Orthorhombic AlB4As3P2 from first principles

AlB4As3P2 was modelled from AlB4N3P2 (Fmm2; itself made from BN by substitution) by replacing N by As.

VASP relaxed the cell in r2SCAN+rVV10, with PBE PAW potentials (B, Al, P, As), a 520 eV cutoff, Gaussian smearing of 0.1 eV. That geometry also served for the hybrid HSE06 (VASP). A copy was also relaxed with rev-vdW-DF2 (VASP).

Computing times, on virtual CPUs of a shared Intel Xeon server
Method | k-points | One run
r2SCAN+rVV10 (VASP) | 10×10×10 | 3.9 min on 12 CPUs
rev-vdW-DF2 (VASP) | 10×10×10 | 2.4 min on 6 CPUs
HSE06 (VASP) | 6×6×6 | 30 min on 16 CPUs
One run is the wall time to compute the 10-atom cell from scratch, at fixed geometry with those k-points, plus any analysis of its bands, orbitals and charges, which differs between methods.

A machine-learned potential finds that this structure, once disturbed, distorts and gains at least 156 meV per atom. The formation energy's elemental references include orthorhombic P. The density of states is a broadened average over interpolated bands, and can be 20% or more from the value at the Fermi level itself.

Property | Method and value
Band gap (eV) | r2SCAN+rVV10 gives 0.04, HSE06 gives 0.38, rev-vdW-DF2 gives 0.00
Formation energy (eV/atom) | r2SCAN+rVV10 gives 0.218, rev-vdW-DF2 gives 0.300
Volume per atom (Å³) | r2SCAN+rVV10 gives 19.73, rev-vdW-DF2 gives 19.31
Density of states at E_F (states/eV per atom) | rev-vdW-DF2 gives 0.09

In r2SCAN+rVV10 it is unstable against its elements.

data_AlB4As3P2
_symmetry_space_group_name_H-M 'Fmm2'
_symmetry_Int_Tables_number 42
_cell_length_a 3.39
_cell_length_b 7.729
_cell_length_c 30.111
_cell_angle_alpha 90
_cell_angle_beta 90
_cell_angle_gamma 90
loop_
_atom_site_label
_atom_site_fract_x
_atom_site_fract_y
_atom_site_fract_z
B1 0 0 0.9885
B2 0 0 0.2114
B3 0 0 0.8013
B4 0 0 0.3985
As1 0 0 0.1468
As2 0 0 0.3337
As3 0 0 0.5209
Al1 0 0 0.5983
P1 0 0 0.7401
P2 0 0 0.9272